Crystal record: Sr2CrTeO6 (P-1)

The starting structure is that of Ba2CuTeO6 (I4/m), with Cu replaced by Cr, and Ba replaced by Sr.

Method
VASP relaxed the atoms and the lattice in PBE+U, with PBE PAW potentials (O, Cr_pv, Sr_sv, Te), a 520 eV cutoff, Gaussian smearing of 0.05 eV, U = 3.7 eV on Cr d and 5×5×5 k-points along the computed cell's own vectors. r2SCAN was run once at that geometry, with no U, from the same starting spins. Its potential for Cr has the 3p shell in the core. The spins are collinear and spin–orbit coupling is left out, so no moment has an orbital part. An atom's moment is the part within a sphere round it, so the atoms' moments needn't add up to the cell's. In a test, such moments on V to Ni lay typically 0.2 to 0.4 μB from measured ordered moments. In a test, a search of spin orders like the one below ended with antiparallel spins for three in four known antiferromagnets, and with parallel ones for seven in eight ferromagnets.

Computing times, on virtual CPUs of a shared server
Method | k-points | Work | Runs | Total CPU time
PBE+U (VASP) | 5×5×5 | 1 cell of 20 atoms, relaxed | 11 | 12 h
r2SCAN (VASP) | 5×5×5 | 1 cell of 20 atoms, fixed geometry | 1 | 4.6 h
A total includes any relaxation, mostly from another method's geometry, and further runs for band edges, spin states, other properties or references, whose cells and meshes can differ.

The relaxed crystal lies within 0.1 Å of the higher symmetry I4/m. In a test of crystals so near a higher symmetry, about one in twenty had stopped over 1 meV per atom short of its minimum. The PBE+U formation energy is against the pure elements, each relaxed by the same method but with no U on Cr. It includes the fitted corrections of Wang et al. (2021) that the Materials Project uses: −0.687 eV for each O and −1.999 eV for each Cr. In a test on known compounds, such values lay typically 0.05 eV per atom from measured enthalpies, and over 0.18 in one case of ten. It doesn't show whether the crystal is stable against other compounds.

Structure
The crystal is triclinic (P-1). Its 20-atom cell in fractional coordinates:
a, b, c = 5.602, 5.805, 9.839 Å; α, β, γ = 92.49°, 106.5°, 61.2°
O 0.2031 0.6554 0.6555
O 0.3165 0.8904 0.9012
O 0.6835 0.6096 0.5988
O 0.7969 0.8446 0.8445
O 0.735 0.4013 0.8616
O 0.265 0.0987 0.6384
O 0.2031 0.1554 0.1555
O 0.3165 0.3904 0.4012
O 0.6835 0.1096 0.0988
O 0.7969 0.3446 0.3445
O 0.735 0.9013 0.3616
O 0.265 0.5987 0.1384
Cr 0 0 0
Cr 0 0.5 0.5
Sr 0.7503 0.1252 0.6253
Sr 0.2497 0.3748 0.8747
Sr 0.7503 0.6252 0.1253
Sr 0.2497 0.8748 0.3747
Te 0.5 0.75 0.75
Te 0.5 0.25 0.25

Spin moments in μB, in the same order of atoms:
PBE+U: 0.01 0.00 0.00 −0.01 0.00 0.00 −0.01 0.00 0.00 0.01 0.00 0.00 3.63 −3.63 0.00 0.00 0.00 0.00 0.00 0.00
r2SCAN: 0.00 0.00 0.00 0.00 0.00 0.00 0.00 0.00 0.00 0.00 0.00 0.00 3.51 −3.51 0.00 0.00 0.00 0.00 0.00 0.00

Results
Net spin moment of the 20-atom cell: PBE+U gives 0.00 μB, r2SCAN gives 0.00 μB
Formation energy: PBE+U gives −2.467 eV/atom
Volume: PBE+U gives 13.36 Å³ per atom

In PBE+U the state given has antiparallel spins that cancel, and a gap at the computed k-points. Its spins started with sizes of 4 μB on Cr. The cell was doubled to hold this order. The crystal was first relaxed from a start with parallel spins, and two other patterns of signs were then tried at that geometry. The lower lay 5 meV per atom of Cr below the first state, so it was relaxed in its turn and is the one given. The first had parallel spins, with a net moment of 8.00 μB for this cell. So small a difference leaves the true order open. The relaxation kept the symmetry of the atoms and their starting spins. Any distortions of under 0.02 Å were then averaged out. The crystal started in the space group I4/m and ended in P-1. That change may belong to this one state at 0 K, and need not be seen in a sample.